Crystal record: Li3ZnSc8Ni4 (I4/mmm)

Li3ZnSc8Ni4 was derived from MgSc2Ni (P4/mmm) by replacing Mg by Li, then replacing 25% of the Li by Zn in an ordered pattern.

How was it computed?
We optimised the atoms and lattice with plane-wave r2SCAN in VASP, keeping the symmetry. For comparison we relaxed it with PBEsol (VASP) and the machine-learned potential PET-OMat-S.

Computing times, on virtual CPUs of a shared Intel Xeon server
Method | k-points | One run
r2SCAN (VASP) | 6×6×6 | not given
PBEsol (VASP) | 6×6×6 | not given
PET-OMat-S | n/a | under 1 s on 1 CPU
PBEsol+DMFT (w2dynamics) | 6×6×6 | 14 min on 8 CPUs
One run is the wall time to compute the 16-atom cell from scratch, at fixed geometry with those k-points, plus any analysis of its bands, orbitals and charges, which differs between methods. DMFT's k-points and times are for primitive cells, which can have fewer atoms, and one run covers its bands and all the iterations of its loop.

The properties listed below are for a state with no moment on Ni. The density of states is a broadened average over interpolated bands, and can be 20% or more from the value at the Fermi level itself.

Where are the atoms?
data_Li3ZnSc8Ni4
_symmetry_space_group_name_H-M 'I4/mmm'
_symmetry_Int_Tables_number 139
_cell_length_a 6.404
_cell_length_b 6.404
_cell_length_c 14.051
_cell_angle_alpha 90
_cell_angle_beta 90
_cell_angle_gamma 90
loop_
_atom_site_label
_atom_site_fract_x
_atom_site_fract_y
_atom_site_fract_z
Zn1 0 0 0.5
Li1 0 0.5 0
Li2 0 0 0
Sc1 0.2534 0.2534 0.1421
Ni1 0 0 0.2455
Ni2 0 0.5 0.25

What is known of its stability?
At 0 K, PET-OMat-S finds no imaginary vibration in a supercell of 64 atoms. Its r2SCAN energy of mixing from LiSc2Ni and ZnSc2Ni in the P4/mmm structure is +4 meV/atom.

What does the calculation predict?
Property | Method and value
Formation energy (eV/atom) | r2SCAN gives −0.249, PBEsol gives −0.245, PET-OMat-S gives −0.259
Volume per atom (Å³) | r2SCAN gives 18.01, PBEsol gives 17.44, PET-OMat-S gives 18.19
Bulk modulus (GPa) | PET-OMat-S gives 57
Density of states within 0.4 eV of E_F (states/eV per atom) | r2SCAN gives 0.74, PBEsol gives 0.85

It has no band gap in r2SCAN, and the states at the Fermi level are mainly Sc d and Ni d. Dynamical mean-field theory (PBEsol+DMFT in w2dynamics; U = 8.5 eV and J = 0.93 eV on Ni d) describes the paramagnet at 600 K. Such results depend on U and J. The paramagnet is a Fermi liquid. It has a mass enhancement of 1.1 and no large unscreened d moment.